Crystal record: Cd6Se2TeS3 (P1)

This crystal was built from Zn3SeTe2 (Cc) by replacing 75% of the Te by S in an ordered pattern, then replacing Zn by Cd.

The geometry is from PBEsol (our DFT code, 420 eV cutoff). Single-point runs followed with the hybrid HSE06 (our DFT code). Values from the machine-learned potential PET-MAD-S 1.6 follow a separate relaxation.

Computing times, on virtual CPUs of a shared AMD EPYC server
Method | k-points | One run
PBEsol (our DFT code) | 5×5×4 | 3.4 min on 1 CPU
r2SCAN (our DFT code) | 5×5×4 | 2 min on 2 CPUs
HSE06 (our DFT code) | 3×3×3 | 2.2 min on 2 CPUs
DD-r2SCANH (our DFT code) | 3×3×3 | 81 s on 4 CPUs
PET-MAD-S 1.6 | n/a | under 1 s on 1 CPU
One run is the wall time to compute the 12-atom cell from scratch, at fixed geometry with those k-points, plus any analysis of its bands, orbitals and charges, which differs between methods. One run of DD-r2SCANH (our DFT code) leaves out the run for its permittivity.

Spin-orbit coupling is left out of the properties listed below, though the crystal holds Te. The formation energy's elemental references include the S8 molecule.

Triclinic, P1 (No. 1), with a = 7.363 Å, b = 7.367 Å, c = 7.372 Å, α = 60.0°, β = 80.5°, γ = 70.6°
Cd (0.980, 0.108, 0.820), (0.488, 0.951, 0.148), (0.502, 0.245, 0.488), (0.965, 0.763, 0.513), (0.994, 0.417, 0.169), (0.500, 0.578, 0.862)
Se (0.865, 0.803, 0.163), (0.360, 0.972, 0.826)
S (0.864, 0.463, 0.844), (0.360, 0.302, 0.168), (0.865, 0.137, 0.496)
Te (0.363, 0.634, 0.504)

Property | Method and value
Band gap (eV) | PBEsol gives 0.60, HSE06 gives 1.65
Formation energy (eV/atom) | PBEsol gives −0.561, PET-MAD-S 1.6 gives −0.751
Volume per atom (Å³) | PBEsol gives 27.24, PET-MAD-S 1.6 gives 27.97
Bulk modulus (GPa) | PBEsol gives 54, PET-MAD-S 1.6 gives 51
Harmonic-mean electron mass (m_e) | PBEsol gives 0.073
Harmonic-mean hole mass (m_e) | PBEsol gives 0.21

In PBEsol the gap is direct; the valence edge is mainly Se p, Te p and S p. GAM in the program VASP disagrees on the volume per atom, giving 30.18 Å³.

At 0 K, PBEsol finds no imaginary vibration at the zone centre.